Relaxed structures: La2CoO4

In La2CoO4, the spins of the Co atoms were started parallel, alternating in sign from one plane of Co to the next, or absent. Indices refer to the conventional cell of the ordered crystal (I4/mmm). The atoms, the lattice and the sizes of the moments relaxed in each state.

La2CoO4 (I4/mmm), spins ferromagnetic, unstable to distortion according to a learned potential, relaxed in PBE (VASP):
{"group": "I4/mmm", "cell": {"a": 3.824, "c": 12.834}, "sites": [["Co", "2a", 0, 0, 0], ["La", "4e", 0, 0, 0.3628], ["O", "4c", 0, 0.5, 0], ["O", "4e", 0, 0, 0.1798]]}

La2CoO4 (I4/mmm), spins alternating (001) planes, relaxed in PBE (VASP):
{"group": "I4/mmm", "cell": {"a": 3.823, "c": 12.83}, "sites": [["Co", "2a", 0, 0, 0], ["La", "4e", 0, 0, 0.3628], ["O", "4c", 0, 0.5, 0], ["O", "4e", 0, 0, 0.1796]]}

La2CoO4 (started in I4/mmm), spins alternating (110) planes, relaxed in PBE (VASP):
{"group": "Fmmm", "cell": {"a": 5.382, "b": 5.384, "c": 12.889}, "sites": [["Co", "4a", 0, 0, 0], ["La", "8i", 0, 0, 0.3627], ["O", "8e", 0.25, 0.25, 0], ["O", "8i", 0, 0, 0.1797]]}

La2CoO4 (started in I4/mmm), spins alternating (101) planes, relaxed in PBE (VASP):
{"group": "C2/m", "cell": {"a": 13.417, "b": 3.786, "c": 3.87, "beta": 106.76}, "sites": [["Co", "2a", 0, 0, 0], ["La", "4i", 0.1374, 0.5, 0.6371], ["O", "2b", 0, 0.5, 0], ["O", "2c", 0, 0, 0.5], ["O", "4i", 0.1802, 0, 0.1805]]}

La2CoO4 (I4/mmm), no spin, relaxed in PBE (VASP):
{"group": "I4/mmm", "cell": {"a": 3.86, "c": 12.422}, "sites": [["Co", "2a", 0, 0, 0], ["La", "4e", 0, 0, 0.364], ["O", "4c", 0, 0.5, 0], ["O", "4e", 0, 0, 0.1729]]}
